Relaxed structures: TiPtNiZn

In TiPtNiZn, a fraction x of the Pt atoms was replaced by Co. Every composition used one cell of 8 atoms with 2 of these sites, and the atoms and the lattice relaxed.

TiPtNiZn (F222), relaxed in r2SCAN (our DFT code):
{"group": "F222", "cell": {"a": 5.447, "b": 5.448, "c": 7.287}, "sites": [["Ni", "4c", 0.25, 0.25, 0.25], ["Pt", "4d", 0.25, 0.25, 0.75], ["Ti", "4a", 0, 0, 0], ["Zn", "4b", 0, 0, 0.5]]}

TiPtNiZn (F222), relaxed in PBEsol (our DFT code):
{"group": "F222", "cell": {"a": 5.404, "b": 5.405, "c": 7.291}, "sites": [["Ni", "4c", 0.25, 0.25, 0.25], ["Pt", "4d", 0.25, 0.25, 0.75], ["Ti", "4a", 0, 0, 0], ["Zn", "4b", 0, 0, 0.5]]}

TiPtNiZn (F222), relaxed in LDA (VASP):
{"group": "F222", "cell": {"a": 5.356, "b": 5.357, "c": 7.246}, "sites": [["Ni", "4c", 0.25, 0.25, 0.25], ["Pt", "4d", 0.25, 0.25, 0.75], ["Ti", "4a", 0, 0, 0], ["Zn", "4b", 0, 0, 0.5]]}

TiPtNiZn (F222), relaxed in optPBE-vdW (VASP):
{"group": "F222", "cell": {"a": 5.522, "b": 5.523, "c": 7.363}, "sites": [["Ni", "4c", 0.25, 0.25, 0.25], ["Pt", "4d", 0.25, 0.25, 0.75], ["Ti", "4a", 0, 0, 0], ["Zn", "4b", 0, 0, 0.5]]}

TiPtNiZn (F222), relaxed in HSE06 (our DFT code):
{"group": "F222", "cell": {"a": 5.475, "b": 5.476, "c": 7.224}, "sites": [["Ni", "4c", 0.25, 0.25, 0.25], ["Pt", "4d", 0.25, 0.25, 0.75], ["Ti", "4a", 0, 0, 0], ["Zn", "4b", 0, 0, 0.5]]}

Ti2CoPtNi2Zn2 (C222), relaxed in PBEsol (our DFT code):
{"group": "C222", "cell": {"a": 5.373, "b": 6.981, "c": 5.395}, "sites": [["Co", "2c", 0, 0.5, 0.5], ["Ni", "2b", 0, 0.5, 0], ["Ni", "2d", 0, 0, 0.5], ["Pt", "2a", 0, 0, 0], ["Ti", "4k", 0.25, 0.25, 0.7386], ["Zn", "4k", 0.25, 0.25, 0.2561]]}

Ti2CoPtNi2Zn2 (C222), relaxed in LDA (VASP):
{"group": "C222", "cell": {"a": 5.32, "b": 6.93, "c": 5.344}, "sites": [["Co", "2c", 0, 0.5, 0.5], ["Ni", "2b", 0, 0.5, 0], ["Ni", "2d", 0, 0, 0.5], ["Pt", "2a", 0, 0, 0], ["Ti", "4k", 0.25, 0.25, 0.738], ["Zn", "4k", 0.25, 0.25, 0.2564]]}

Ti2CoPtNi2Zn2 (C222), relaxed in optPBE-vdW (VASP):
{"group": "C222", "cell": {"a": 5.475, "b": 7.074, "c": 5.502}, "sites": [["Co", "2c", 0, 0.5, 0.5], ["Ni", "2b", 0, 0.5, 0], ["Ni", "2d", 0, 0, 0.5], ["Pt", "2a", 0, 0, 0], ["Ti", "4k", 0.25, 0.25, 0.739], ["Zn", "4k", 0.25, 0.25, 0.2571]]}

Ti2CoPtNi2Zn2 (C222), relaxed in HSE06 (our DFT code):
{"group": "C222", "cell": {"a": 5.441, "b": 6.905, "c": 5.472}, "sites": [["Co", "2c", 0, 0.5, 0.5], ["Ni", "2b", 0, 0.5, 0], ["Ni", "2d", 0, 0, 0.5], ["Pt", "2a", 0, 0, 0], ["Ti", "4k", 0.25, 0.25, 0.7376], ["Zn", "4k", 0.25, 0.25, 0.2559]]}

TiCoNiZn (F222), relaxed in r2SCAN (our DFT code):
{"group": "F222", "cell": {"a": 5.493, "b": 5.494, "c": 6.386}, "sites": [["Co", "4c", 0.25, 0.25, 0.25], ["Ni", "4d", 0.25, 0.25, 0.75], ["Ti", "4a", 0, 0, 0], ["Zn", "4b", 0, 0, 0.5]]}

TiCoNiZn (started in F222), relaxed in PBEsol (our DFT code):
{"group": "I-4m2", "cell": {"a": 3.841, "c": 6.452}, "sites": [["Co", "2d", 0, 0.5, 0.75], ["Ni", "2c", 0, 0.5, 0.25], ["Ti", "2a", 0, 0, 0], ["Zn", "2b", 0, 0, 0.5]]}

TiCoNiZn (started in F222), relaxed in LDA (VASP):
{"group": "I-4m2", "cell": {"a": 3.799, "c": 6.398}, "sites": [["Co", "2c", 0, 0.5, 0.25], ["Ni", "2d", 0, 0.5, 0.75], ["Ti", "2a", 0, 0, 0], ["Zn", "2b", 0, 0, 0.5]]}

TiCoNiZn (started in F222), relaxed in optPBE-vdW (VASP):
{"group": "I-4m2", "cell": {"a": 3.908, "c": 6.556}, "sites": [["Co", "2d", 0, 0.5, 0.75], ["Ni", "2c", 0, 0.5, 0.25], ["Ti", "2a", 0, 0, 0], ["Zn", "2b", 0, 0, 0.5]]}

TiCoNiZn (F222), relaxed in HSE06 (our DFT code):
{"group": "F222", "cell": {"a": 5.518, "b": 5.519, "c": 6.342}, "sites": [["Co", "4d", 0.25, 0.25, 0.75], ["Ni", "4c", 0.25, 0.25, 0.25], ["Ti", "4a", 0, 0, 0], ["Zn", "4b", 0, 0, 0.5]]}
